Relaxed structures: RhGe

Films of RhGe with (11-20) faces were cut to different thicknesses. Each has the bulk's composition, and bare surfaces. The in-plane lattice was held at the bulk's, and all atoms relaxed.

The (11-20) surface of RhGe (P63mc), 3.7 Å film, relaxed in PBE (GPAW):
8
Lattice="6.8851 0 0 0 6.4527 0 0 0 14.8594" pbc="T T F"
Ge 1.288 1.613 6.729
Ge 4.73 4.839 6.729
Rh 3.009 0 7.43
Rh 6.451 0 7.43
Rh 3.009 3.226 7.43
Rh 6.451 3.226 7.43
Ge 4.73 1.613 8.13
Ge 1.288 4.839 8.13

The (11-20) surface of RhGe (P63mc), 5.6 Å film, relaxed in PBE (GPAW):
12
Lattice="6.8851 0 0 0 6.4527 0 0 0 16.7187" pbc="T T F"
Ge 4.6 0.474 6.901
Ge 1.157 5.978 6.901
Rh 6.777 1.578 7.045
Rh 3.334 4.875 7.045
Rh 2.589 1.118 8.359
Ge 4.76 3.144 8.359
Ge 1.317 3.309 8.359
Rh 6.031 5.335 8.359
Rh 6.777 1.578 9.674
Rh 3.334 4.875 9.674
Ge 4.6 0.474 9.817
Ge 1.157 5.978 9.817

The (11-20) surface of RhGe (P63mc), 7.4 Å film, relaxed in PBE (GPAW):
16
Lattice="6.8851 0 0 0 6.4527 0 0 0 18.5781" pbc="T T F"
Rh 0.014 1.321 6.594
Rh 3.457 5.132 6.594
Ge 4.605 0.748 6.872
Ge 1.163 5.704 6.872
Rh 3.19 2.399 7.951
Rh 6.632 4.054 7.951
Ge 0.783 1.949 8.739
Ge 4.226 4.504 8.739
Ge 4.226 1.277 9.839
Ge 0.783 5.175 9.839
Rh 6.632 0.827 10.627
Rh 3.19 5.625 10.627
Ge 1.163 2.478 11.707
Ge 4.605 3.975 11.707
Rh 3.457 1.905 11.984
Rh 0.014 4.547 11.984
